Relaxed structures: Sn4S5Se3

Biaxial strain was applied to Sn4S5Se3 in the (0001) plane. Positive strain is tensile. The atoms and the rest of the lattice relaxed, so that the only stress is the imposed one.

Sn4S5Se3 (P3m1), +0.8% biaxial strain in the (0001) plane, relaxed in PBE+D3(BJ) (VASP):
{"group": "P3m1", "cell": {"a": 3.759, "c": 23.479}, "sites": [["S", "1b", "1/3", "2/3", 0.2517], ["S", "1b", "1/3", "2/3", 0.4946], ["S", "1b", "1/3", "2/3", 0.998], ["S", "1c", "2/3", "1/3", 0.3751], ["S", "1c", "2/3", "1/3", 0.8796], ["Se", "1a", 0, 0, 0.1287], ["Se", "1a", 0, 0, 0.6254], ["Se", "1b", "1/3", "2/3", 0.7488], ["Sn", "1a", 0, 0, 0.3136], ["Sn", "1a", 0, 0, 0.8178], ["Sn", "1c", "2/3", "1/3", 0.0601], ["Sn", "1c", "2/3", "1/3", 0.5567]]}

Sn4S5Se3 (P3m1), +1.6% biaxial strain in the (0001) plane, relaxed in PBE+D3(BJ) (VASP):
{"group": "P3m1", "cell": {"a": 3.789, "c": 23.308}, "sites": [["S", "1b", "1/3", "2/3", 0.2517], ["S", "1b", "1/3", "2/3", 0.4946], ["S", "1b", "1/3", "2/3", 0.9979], ["S", "1c", "2/3", "1/3", 0.3751], ["S", "1c", "2/3", "1/3", 0.8796], ["Se", "1a", 0, 0, 0.1286], ["Se", "1a", 0, 0, 0.6255], ["Se", "1b", "1/3", "2/3", 0.7488], ["Sn", "1a", 0, 0, 0.3137], ["Sn", "1a", 0, 0, 0.8179], ["Sn", "1c", "2/3", "1/3", 0.06], ["Sn", "1c", "2/3", "1/3", 0.5567]]}

Sn4S5Se3 (P3m1), +2.4% biaxial strain in the (0001) plane, relaxed in PBE+D3(BJ) (VASP):
{"group": "P3m1", "cell": {"a": 3.819, "c": 23.13}, "sites": [["S", "1b", "1/3", "2/3", 0.2518], ["S", "1b", "1/3", "2/3", 0.4945], ["S", "1b", "1/3", "2/3", 0.9978], ["S", "1c", "2/3", "1/3", 0.3751], ["S", "1c", "2/3", "1/3", 0.8796], ["Se", "1a", 0, 0, 0.1287], ["Se", "1a", 0, 0, 0.6255], ["Se", "1b", "1/3", "2/3", 0.7487], ["Sn", "1a", 0, 0, 0.3137], ["Sn", "1a", 0, 0, 0.8179], ["Sn", "1c", "2/3", "1/3", 0.06], ["Sn", "1c", "2/3", "1/3", 0.5566]]}

Sn4S5Se3 (P3m1), +2.4% biaxial strain in the (0001) plane, other dimensions held, relaxed in PBE+D3(BJ) (VASP):
{"group": "P3m1", "cell": {"a": 3.819, "c": 23.637}, "sites": [["S", "1b", "1/3", "2/3", 0.253], ["S", "1b", "1/3", "2/3", 0.4959], ["S", "1b", "1/3", "2/3", 0.999], ["S", "1c", "2/3", "1/3", 0.374], ["S", "1c", "2/3", "1/3", 0.8783], ["Se", "1a", 0, 0, 0.1274], ["Se", "1a", 0, 0, 0.6244], ["Se", "1b", "1/3", "2/3", 0.7498], ["Sn", "1a", 0, 0, 0.3138], ["Sn", "1a", 0, 0, 0.8176], ["Sn", "1c", "2/3", "1/3", 0.06], ["Sn", "1c", "2/3", "1/3", 0.5568]]}
